Relaxed structures: HfZr3S6Se2

One point defect at a time was put into HfZr3S6Se2: S vacancy (site 3 of 6); Se interstitial; Li interstitial. The perfect cell has 24 atoms. Its lattice was held, and the atoms relaxed.

HfZr3S6Se2 (P1), relaxed in r2SCAN+D3(BJ):
24
Lattice="1.6391 3.6893 -6.1696 -1.6391 3.6893 6.1696 10.7054 -1.8447 6.122" pbc="T T T"
S 1.914 3.689 -1.68
S 7.685 3.69 -0.169
Hf 0.004 0 0.004
Hf 0.004 3.689 0.004
Se 4.472 1.845 0.079
S 1.105 1.845 1.382
S 1.105 5.534 1.382
Zr 5.764 3.688 1.518
S 10.423 1.845 1.621
Se 7.055 1.845 2.958
Zr 11.519 3.689 3.034
Se 7.055 5.535 2.958
S 3.841 0 3.205
S 3.841 3.69 3.205
S 0.275 3.689 4.489
Zr 4.943 1.844 4.603
Zr 4.943 5.534 4.603
S 9.605 0 4.753
S 9.605 3.689 4.753
S 6.046 3.69 6.001
Se 2.833 1.845 6.249
Zr 4.124 3.688 7.688
S 8.784 1.845 7.791
Zr 9.88 3.689 9.204

HfZr3S6Se2 (started in P1), relaxed in rVV10 (doubtful: it relaxed to a cell whose proportions differ from the given one's by over 8%):
{"group": "Cm", "cell": {"a": 24.65, "b": 3.723, "c": 6.443, "beta": 105.05}, "sites": [["Hf", "2a", 0.0001, 0, 0.9996], ["S", "2a", 0.0604, 0, 0.3917], ["S", "2a", 0.0606, 0.5, 0.895], ["S", "2a", 0.1894, 0, 0.8573], ["S", "2a", 0.3106, 0, 0.643], ["S", "2a", 0.4392, 0.5, 0.6092], ["S", "2a", 0.4397, 0, 0.1035], ["Se", "2a", 0.1808, 0.5, 0.3473], ["Se", "2a", 0.3193, 0.5, 0.153], ["Zr", "2a", 0.25, 0.5, 0.7501], ["Zr", "2a", 0.25, 0, 0.2501], ["Zr", "2a", 0.4998, 0, 0.5002]]}

A neutral S vacancy (site 3 of 6) in HfZr3S6Se2 (P1), 24-atom cell, spin-polarized, relaxed in r2SCAN+D3(BJ):
23
Lattice="1.6391 3.6893 -6.1696 -1.6391 3.6893 6.1696 10.7054 -1.8447 6.122" pbc="T T T"
S 1.97 3.689 -1.656
S 7.7 3.698 -0.185
Hf 12.308 1.844 -0.05
Hf 0.125 3.689 -0.039
Se 4.486 1.842 0.053
S 1.053 1.85 1.408
S 1.051 5.528 1.409
Zr 5.768 3.688 1.499
S 10.383 1.845 1.641
Se 7.06 1.845 2.941
Se 7.09 5.534 2.929
Zr 11.505 0.046 3.078
Zr 11.506 3.643 3.078
S 3.853 -0.009 3.191
S 3.853 3.699 3.192
S 0.228 3.69 4.498
Zr 4.944 1.845 4.581
Zr 4.977 5.534 4.591
S 9.581 0.045 4.791
S 9.582 3.645 4.79
S 6.062 3.681 5.985
Se 2.832 1.847 6.232
Zr 4.132 3.691 7.67

A neutral S vacancy (site 3 of 6) in HfZr3S6Se2 (P1), 24-atom cell, spin-polarized, relaxed in rVV10 (doubtful: it relaxed to a cell whose proportions differ from the given one's by over 8%):
23
Lattice="1.6536 3.7233 -6.2267 -1.6536 3.7233 6.2267 10.6826 -1.8616 6.1474" pbc="T T T"
S 2.003 3.722 -1.671
S 7.714 3.733 -0.197
Se 4.452 1.858 0.033
Hf 0.132 3.723 -0.043
S 1.059 1.868 1.425
S 1.057 5.578 1.426
Zr 5.758 3.722 1.499
S 10.347 1.862 1.623
Se 7.115 5.584 2.943
Se 7.078 1.862 2.959
Zr 11.483 0.06 3.076
Zr 11.485 3.663 3.077
S 3.824 -0.011 3.206
S 3.826 3.734 3.207
S 0.227 3.724 4.527
Zr 4.929 1.862 4.609
Zr 4.971 5.584 4.623
S 9.539 0.047 4.799
S 9.54 3.676 4.798
S 6.063 3.713 6.029
Hf 10.642 5.585 6.133
Se 2.781 1.865 6.272
Zr 4.11 3.725 7.729

A neutral Se interstitial in HfZr3S6Se2 (P1), 24-atom cell, relaxed in r2SCAN+D3(BJ):
25
Lattice="1.6391 3.6893 -6.1696 -1.6391 3.6893 6.1696 10.7054 -1.8447 6.122" pbc="T T T"
S 1.733 3.843 -1.8
Zr 6.614 1.937 -1.507
S 7.707 3.771 -0.097
Se 4.448 1.934 0.103
S 0.815 1.868 1.204
S 10.279 1.817 1.489
S 1.368 4.455 1.521
Se 1.466 6.644 1.457
Zr 5.749 0.097 1.554
Zr 5.741 3.783 1.551
Zr -0.596 5.577 2.807
Se 7.053 1.939 2.963
Se 7.037 5.624 2.972
S 3.902 0.112 3.298
S 3.894 3.77 3.293
S 9.491 0.098 4.398
S 0.059 3.674 4.375
Zr 5.013 1.941 4.671
S 9.403 3.738 4.66
Hf 10.367 -1.65 5.82
Hf 10.462 1.809 5.857
S 6.063 3.795 6.074
Se 2.85 1.935 6.258
S 8.651 1.991 7.644
Zr 9.604 0.06 9.024

A neutral Se interstitial in HfZr3S6Se2 (P1), 24-atom cell, relaxed in rVV10 (doubtful: it relaxed to a cell whose proportions differ from the given one's by over 8%):
25
Lattice="1.6536 3.7233 -6.2267 -1.6536 3.7233 6.2267 10.6826 -1.8616 6.1474" pbc="T T T"
S 1.758 3.879 -1.805
Zr 6.618 1.953 -1.544
S 7.723 3.803 -0.119
Se 4.408 1.95 0.071
S 0.83 1.881 1.224
Zr 5.739 0.097 1.54
S 10.243 1.839 1.484
Zr 5.728 3.817 1.537
Se 1.484 6.709 1.48
S 1.381 4.485 1.556
Zr -0.605 5.627 2.841
Se 7.07 1.956 2.962
Se 7.052 5.674 2.972
S 3.882 0.114 3.309
S 3.874 3.802 3.303
S 9.443 0.106 4.416
S 0.062 3.713 4.43
Zr 5.008 1.958 4.692
S 9.363 3.772 4.673
Hf 10.325 -1.662 5.847
Hf 10.437 1.831 5.886
S 6.065 3.83 6.111
Se 2.802 1.951 6.278
S 8.602 2.008 7.693
Zr 9.58 0.063 9.084

A neutral Li interstitial in HfZr3S6Se2 (P1), 24-atom cell, relaxed in r2SCAN+D3(BJ):
25
Lattice="1.6391 3.6893 -6.1696 -1.6391 3.6893 6.1696 10.7054 -1.8447 6.122" pbc="T T T"
S 1.897 3.735 -1.747
Zr 6.579 1.844 -1.511
S 7.728 3.654 -0.105
Se 4.462 1.845 0.117
S 1.115 5.533 1.347
S 1.068 1.846 1.377
S 10.38 1.811 1.546
Zr 5.775 0.01 1.561
Zr 5.779 3.68 1.563
Se 7.111 1.841 2.989
Zr 11.333 3.69 2.952
Se 7.046 5.534 3.003
S 3.851 0.04 3.27
S 3.852 3.649 3.269
Li 2.084 1.846 3.705
S 0.259 3.644 4.421
S 9.621 0 4.728
Zr 5.094 1.844 4.697
S 9.545 3.692 4.746
Hf 10.703 1.857 6.091
S 6.085 3.721 6.065
Se 2.863 1.843 6.28
S 8.736 1.88 7.716
Zr 9.878 3.69 9.159
Hf 9.068 1.834 12.261

A neutral Li interstitial in HfZr3S6Se2 (P1), 24-atom cell, relaxed in rVV10 (doubtful: it relaxed to a cell whose proportions differ from the given one's by over 8%):
25
Lattice="1.6536 3.7233 -6.2267 -1.6536 3.7233 6.2267 10.6826 -1.8616 6.1474" pbc="T T T"
S 1.917 3.769 -1.766
Zr 6.58 1.861 -1.543
S 7.744 3.688 -0.116
Se 4.426 1.862 0.1
S 1.081 1.863 1.389
S 1.132 5.584 1.363
S 10.345 1.828 1.528
Zr 5.766 0.01 1.562
Zr 5.77 3.712 1.564
Zr 11.304 3.724 2.944
Se 7.131 1.858 3.006
Se 7.065 5.586 3.022
S 3.826 0.038 3.287
S 3.827 3.685 3.286
Li 2.078 1.862 3.708
S 0.266 3.679 4.46
S 9.581 -0.001 4.735
Zr 5.091 1.861 4.735
S 9.503 3.726 4.754
Hf 10.68 1.874 6.115
S 6.086 3.756 6.111
Se 2.816 1.86 6.324
S 8.686 1.898 7.756
Zr 9.85 3.724 9.214
Hf 9.031 1.851 12.342
